Relaxed structures: Sr2HfZrO6

Biaxial strain was applied to Sr2HfZrO6 in the (110) plane. Positive strain is tensile. The atoms and the rest of the lattice relaxed, so that the only stress is the imposed one.

Sr2HfZrO6 (I4/m), unstable to distortion according to a learned potential, relaxed in PBE (Quantum ESPRESSO):
{"group": "I4/m", "cell": {"a": 5.799, "c": 8.373}, "sites": [["Hf", "2a", 0, 0, 0], ["O", "4e", 0, 0, 0.2493], ["O", "8h", 0.1931, 0.3054, 0], ["Sr", "4d", 0, 0.5, 0.25], ["Zr", "2b", 0, 0, 0.5]]}

Sr2HfZrO6 (I4/m), -1% biaxial strain in the (110) plane, relaxed in PBE (Quantum ESPRESSO):
{"group": "C2/m", "cell": {"a": 8.119, "b": 8.289, "c": 5.786, "beta": 134.55}, "sites": [["Hf", "2a", 0, 0, 0], ["O", "4g", 0, 0.2494, 0], ["O", "4i", 0.1918, 0, 0.885], ["O", "4i", 0.1951, 0.5, 0.5018], ["Sr", "4h", 0, 0.2492, 0.5], ["Zr", "2b", 0, 0.5, 0]]}

Sr2HfZrO6 (I4/m), -2% biaxial strain in the (110) plane, relaxed in PBE (Quantum ESPRESSO):
{"group": "C2/m", "cell": {"a": 8.037, "b": 8.205, "c": 5.775, "beta": 134.08}, "sites": [["Hf", "2a", 0, 0, 0], ["O", "4g", 0, 0.2495, 0], ["O", "4i", 0.1904, 0, 0.882], ["O", "4i", 0.1956, 0.5, 0.502], ["Sr", "4h", 0, 0.2484, 0.5], ["Zr", "2b", 0, 0.5, 0]]}

Sr2HfZrO6 (I4/m), -3% biaxial strain in the (110) plane, relaxed in PBE (Quantum ESPRESSO):
{"group": "C2/m", "cell": {"a": 7.955, "b": 8.121, "c": 5.767, "beta": 133.59}, "sites": [["Hf", "2a", 0, 0, 0], ["O", "4g", 0, 0.2496, 0], ["O", "4i", 0.1888, 0, 0.8787], ["O", "4i", 0.1962, 0.5, 0.5023], ["Sr", "4h", 0, 0.2476, 0.5], ["Zr", "2b", 0, 0.5, 0]]}

Sr2HfZrO6 (I4/m), -3% biaxial strain in the (110) plane, relaxed in r2SCAN (VASP):
{"group": "C2/m", "cell": {"a": 7.893, "b": 8.066, "c": 5.72, "beta": 133.58}, "sites": [["Hf", "2a", 0, 0, 0], ["O", "4g", 0, 0.2489, 0], ["O", "4i", 0.1898, 0, 0.8823], ["O", "4i", 0.1988, 0.5, 0.5037], ["Sr", "4h", 0, 0.2474, 0.5], ["Zr", "2b", 0, 0.5, 0]]}

Sr2HfZrO6 (I4/m), -3% biaxial strain in the (110) plane, other dimensions held, relaxed in PBE (Quantum ESPRESSO):
{"group": "C2/m", "cell": {"a": 7.955, "b": 8.121, "c": 5.713, "beta": 134.13}, "sites": [["Hf", "2a", 0, 0, 0], ["O", "4g", 0, 0.2495, 0], ["O", "4i", 0.1876, 0, 0.8765], ["O", "4i", 0.193, 0.5, 0.5019], ["Sr", "4h", 0, 0.2486, 0.5], ["Zr", "2b", 0, 0.5, 0]]}
